Relaxed structures: Nb2WMoS8

In Nb2WMoS8, one S atom in 24 (site 1 of 4) was replaced by Br or Sb. All runs used one cell of 36 atoms, in which the atoms and the lattice relaxed.

Br substituting for S (site 1 of 4) in Nb2WMoS8 (P-6m2), 1 in 24, relaxed in rev-vdW-DF2 (VASP):
{"group": "P31m", "cell": {"a": 5.622, "c": 24.599}, "sites": [["Br", "1a", 0, 0, 0.1786], ["Mo", "1a", 0, 0, 0.9975], ["Mo", "2b", "1/3", "2/3", 0.9973], ["Nb", "3c", 0, 0.3333, 0.7496], ["Nb", "3c", 0, 0.3387, 0.2535], ["S", "1a", 0, 0, 0.3159], ["S", "1a", 0, 0, 0.6848], ["S", "1a", 0, 0, 0.8145], ["S", "2b", "1/3", "2/3", 0.1886], ["S", "2b", "1/3", "2/3", 0.3182], ["S", "2b", "1/3", "2/3", 0.6848], ["S", "2b", "1/3", "2/3", 0.8145], ["S", "3c", 0, 0.333, 0.9346], ["S", "3c", 0, 0.3331, 0.438], ["S", "3c", 0, 0.3334, 0.564], ["S", "3c", 0, 0.3345, 0.06], ["W", "1a", 0, 0, 0.501], ["W", "2b", "1/3", "2/3", 0.501]]}

Sb substituting for S (site 1 of 4) in Nb2WMoS8 (P-6m2), 1 in 24, relaxed in rev-vdW-DF2 (VASP):
{"group": "P31m", "cell": {"a": 5.587, "c": 25.023}, "sites": [["Mo", "1a", 0, 0, 0.9929], ["Mo", "2b", "1/3", "2/3", 0.9925], ["Nb", "3c", 0, 0.3333, 0.7485], ["Nb", "3c", 0, 0.335, 0.2594], ["S", "1a", 0, 0, 0.3213], ["S", "1a", 0, 0, 0.6845], ["S", "1a", 0, 0, 0.8125], ["S", "2b", "1/3", "2/3", 0.1931], ["S", "2b", "1/3", "2/3", 0.3234], ["S", "2b", "1/3", "2/3", 0.6845], ["S", "2b", "1/3", "2/3", 0.8126], ["S", "3c", 0, 0.3329, 0.9307], ["S", "3c", 0, 0.3331, 0.4411], ["S", "3c", 0, 0.3334, 0.5656], ["S", "3c", 0, 0.3344, 0.0546], ["Sb", "1a", 0, 0, 0.1673], ["W", "1a", 0, 0, 0.5033], ["W", "2b", "1/3", "2/3", 0.5032]]}
